Orthorhombic CuTaS3 from first principles

CuTaS3 was derived from NaTaS3 (Amm2; itself made from KNbO3 by substitution) by replacing Na by Cu.

How was it computed?
Quantum ESPRESSO relaxed the cell in PBEsol, with GBRV 1.5 ultrasoft PBEsol pseudopotentials, cutoffs of 50 Ry for the orbitals and 400 Ry for the density, and Gaussian smearing of 0.1 eV. That geometry also served for LAK (VASP). A copy was also relaxed with the machine-learned potential PET-OMat-S.

Computing times, on virtual CPUs of a shared server
Method | k-points | One run
PBEsol (Quantum ESPRESSO) | 8×7×7 | 2.9 min on 2 CPUs
LAK (VASP) | 8×7×7 | not given
PET-OMat-S | n/a | under 1 s on 1 CPU
One run is the wall time to compute the 5-atom cell from scratch, at fixed geometry with those k-points, plus any analysis of its bands, orbitals and charges, which differs between methods.

An atom moved by 0.8 Å as the cell relaxed, so its bonds may not be those that it was built with. The cell's proportions changed by 33% as it relaxed. A machine-learned potential finds that this structure, once disturbed, distorts and gains at least 197 meV per atom. The density of states is a broadened average over interpolated bands, and can be 20% or more from the value at the Fermi level itself. The formation energy's elemental references include the S8 molecule.

Where are the atoms?
{"space_group": "Amm2 (No. 38)", "abc_angstrom": [3.796, 7.595, 5.951], "angles": [90, 90, 90], "sites": [["Cu", "2b", 0.5, 0, 0.594], ["S", "4d", 0, 0.3113, 0.1531], ["S", "2b", 0.5, 0, 0.2167], ["Ta", "2a", 0, 0, 0.9911]]}

What is known of its stability?
At 0 K, PET-OMat-S finds it unstable against strain.

What does the calculation predict?
Formation energy (eV/atom): PBEsol gives −0.510, PET-OMat-S gives −0.426
Volume per atom (Å³): PBEsol gives 17.15, PET-OMat-S gives 18.14
Density of states at E_F (states/eV per atom): PBEsol gives 0.41, LAK gives 0.33

It has no band gap in PBEsol, and the states at the Fermi level are mainly Ta d and S p. Local-orbital LDA in the program SIESTA disagrees on the formation energy, giving −0.715 eV/atom.